Relaxed structures: Sr2TiO4

In Sr2TiO4, a fraction x of the Ti atoms was replaced by Hf. Every composition used one cell of 14 atoms with 2 of these sites, and the atoms and the lattice relaxed.

Sr2TiO4 (I4/mmm), relaxed in HSE06 (VASP):
{"group": "I4/mmm", "cell": {"a": 3.884, "c": 12.571}, "sites": [["O", "4c", 0, 0.5, 0], ["O", "4e", 0, 0, 0.1572], ["Sr", "4e", 0, 0, 0.3546], ["Ti", "2a", 0, 0, 0]]}

Sr4HfTiO8 (Cmmm), relaxed in PBEsol (Quantum ESPRESSO):
{"group": "Cmmm", "cell": {"a": 5.619, "b": 12.579, "c": 5.616}, "sites": [["Hf", "2a", 0, 0, 0], ["O", "4i", 0, 0.1653, 0], ["O", "4j", 0, 0.3416, 0.5], ["O", "8o", 0.2438, 0.5, 0.2567], ["Sr", "4i", 0, 0.355, 0], ["Sr", "4j", 0, 0.1476, 0.5], ["Ti", "2c", 0, 0.5, 0.5]]}

Sr4HfTiO8 (Cmmm), relaxed in r2SCAN (VASP):
{"group": "Cmmm", "cell": {"a": 5.633, "b": 12.698, "c": 5.631}, "sites": [["Hf", "2a", 0, 0, 0], ["O", "4i", 0, 0.1638, 0], ["O", "4j", 0, 0.3423, 0.5], ["O", "8o", 0.2444, 0.5, 0.2561], ["Sr", "4i", 0, 0.3547, 0], ["Sr", "4j", 0, 0.1476, 0.5], ["Ti", "2c", 0, 0.5, 0.5]]}
